Relaxed structures: NpB12

Films of NpB12 with (001) faces were cut to different thicknesses. Each has the bulk's composition, and bare surfaces. The in-plane lattice was held at the bulk's, and all atoms relaxed.

NpB12 (Fm-3m), spin-polarized, relaxed in PBEsol (our DFT code):
{"group": "Fm-3m", "cell": {"a": 7.413}, "sites": [["B", "48i", 0, 0.1692, 0.3308], ["Np", "4a", 0, 0, 0]]}

NpB12 (Fm-3m), spin-polarized, relaxed in r2SCAN (VASP):
{"group": "Fm-3m", "cell": {"a": 7.488}, "sites": [["B", "48i", 0, 0.169, 0.331], ["Np", "4a", 0, 0, 0]]}

The (001) surface of NpB12 (Fm-3m), 3.7 Å film, spin-polarized, relaxed in PBEsol (our DFT code):
13
Lattice="5.2419 0 0 0 5.2419 0 0 0 15.5088" pbc="T T F"
B 0.84 0.84 6.546
B 4.402 0.84 6.546
B 0.84 4.402 6.546
B 4.402 4.402 6.546
B 1.798 0 7.754
B 3.444 0 7.754
B 0 1.798 7.754
Np 2.621 2.621 7.754
B 0 3.444 7.754
B 0.84 0.84 8.963
B 4.402 0.84 8.963
B 0.84 4.402 8.963
B 4.402 4.402 8.963

The (001) surface of NpB12 (Fm-3m), 3.7 Å film, spin-polarized, relaxed in r2SCAN (VASP):
13
Lattice="5.239 0 0 0 5.239 0 0 0 15.5088" pbc="T T F"
B 0.835 0.835 6.532
B 4.404 0.835 6.532
B 0.835 4.404 6.532
B 4.404 4.404 6.532
B 1.792 0 7.754
B 3.447 0 7.754
B 0 1.792 7.754
Np 2.619 2.619 7.754
B 0 3.447 7.754
B 0.835 0.835 8.976
B 4.404 0.835 8.976
B 0.835 4.404 8.976
B 4.404 4.404 8.976

The (001) surface of NpB12 (Fm-3m), 7.4 Å film, spin-polarized, relaxed in PBEsol (our DFT code):
26
Lattice="5.2419 0 0 0 5.2419 0 0 0 19.2154" pbc="T T F"
B 0.844 0.844 6.632
B 4.397 0.844 6.632
B 0.844 4.397 6.632
B 4.397 4.397 6.632
B 1.807 0 7.766
B 3.435 0 7.766
B 0 1.807 7.766
Np 2.621 2.621 7.83
B 0 3.435 7.766
B 0.886 0.886 9.021
B 4.356 0.886 9.021
B 0.886 4.356 9.021
B 4.356 4.356 9.021
B 1.735 1.735 10.195
B 3.507 1.735 10.195
B 1.735 3.507 10.195
B 3.507 3.507 10.195
Np 0 0 11.386
B 2.621 0.814 11.45
B 0.814 2.621 11.45
B 4.428 2.621 11.45
B 2.621 4.428 11.45
B 1.776 1.776 12.584
B 3.465 1.776 12.584
B 1.776 3.465 12.584
B 3.465 3.465 12.584

The (001) surface of NpB12 (Fm-3m), 7.4 Å film, spin-polarized, relaxed in r2SCAN (VASP):
26
Lattice="5.239 0 0 0 5.239 0 0 0 19.2154" pbc="T T F"
B 0.842 0.842 6.6
B 4.397 0.842 6.6
B 0.842 4.397 6.6
B 4.397 4.397 6.6
B 1.803 0 7.743
B 3.436 0 7.743
B 0 1.803 7.743
B 0 3.436 7.743
Np 2.619 2.619 7.818
B 0.886 0.886 9.016
B 4.353 0.886 9.016
B 0.886 4.353 9.016
B 4.353 4.353 9.016
B 1.733 1.733 10.2
B 3.506 1.733 10.2
B 1.733 3.506 10.2
B 3.506 3.506 10.2
Np 0 0 11.398
B 2.619 0.817 11.473
B 0.817 2.619 11.473
B 4.422 2.619 11.473
B 2.619 4.422 11.473
B 1.778 1.778 12.615
B 3.461 1.778 12.615
B 1.778 3.461 12.615
B 3.461 3.461 12.615

The (001) surface of NpB12 (Fm-3m), 11.1 Å film, spin-polarized, relaxed in PBEsol (our DFT code):
39
Lattice="5.2419 0 0 0 5.2419 0 0 0 22.9219" pbc="T T F"
B 0.84 0.84 6.638
B 4.402 0.84 6.638
B 0.84 4.402 6.638
B 4.402 4.402 6.638
B 1.806 0 7.774
B 3.436 0 7.774
B 0 1.806 7.774
Np 2.621 2.621 7.824
B 0 3.436 7.774
B 0.883 0.883 9.022
B 4.358 0.883 9.022
B 0.883 4.358 9.022
B 4.358 4.358 9.022
B 1.736 1.736 10.202
B 3.505 1.736 10.202
B 1.736 3.505 10.202
B 3.505 3.505 10.202
Np 0 0 11.461
B 2.621 0.843 11.461
B 0.843 2.621 11.461
B 4.399 2.621 11.461
B 2.621 4.399 11.461
B 1.736 1.736 12.72
B 3.505 1.736 12.72
B 1.736 3.505 12.72
B 3.505 3.505 12.72
B 0.883 0.883 13.9
B 4.358 0.883 13.9
B 0.883 4.358 13.9
B 4.358 4.358 13.9
B 1.806 0 15.148
B 3.436 0 15.148
B 0 1.806 15.148
Np 2.621 2.621 15.098
B 0 3.436 15.148
B 0.84 0.84 16.284
B 4.402 0.84 16.284
B 0.84 4.402 16.284
B 4.402 4.402 16.284

The (001) surface of NpB12 (Fm-3m), 11.1 Å film, spin-polarized, relaxed in r2SCAN (VASP):
39
Lattice="5.239 0 0 0 5.239 0 0 0 22.9219" pbc="T T F"
B 0.837 0.837 6.601
B 4.402 0.837 6.601
B 0.837 4.402 6.601
B 4.402 4.402 6.601
B 1.803 0 7.741
B 3.436 0 7.741
B 0 1.803 7.741
B 0 3.436 7.741
Np 2.619 2.619 7.773
B 0.883 0.883 9.001
B 4.356 0.883 9.001
B 0.883 4.356 9.001
B 4.356 4.356 9.001
B 1.734 1.734 10.192
B 3.505 1.734 10.192
B 1.734 3.505 10.192
B 3.505 3.505 10.192
Np 0 0 11.461
B 2.619 0.841 11.461
B 0.841 2.619 11.461
B 4.398 2.619 11.461
B 2.619 4.398 11.461
B 1.734 1.734 12.73
B 3.505 1.734 12.73
B 1.734 3.505 12.73
B 3.505 3.505 12.73
B 0.883 0.883 13.921
B 4.356 0.883 13.921
B 0.883 4.356 13.921
B 4.356 4.356 13.921
Np 2.619 2.619 15.149
B 1.803 0 15.181
B 3.436 0 15.181
B 0 1.803 15.181
B 0 3.436 15.181
B 0.837 0.837 16.32
B 4.402 0.837 16.32
B 0.837 4.402 16.32
B 4.402 4.402 16.32
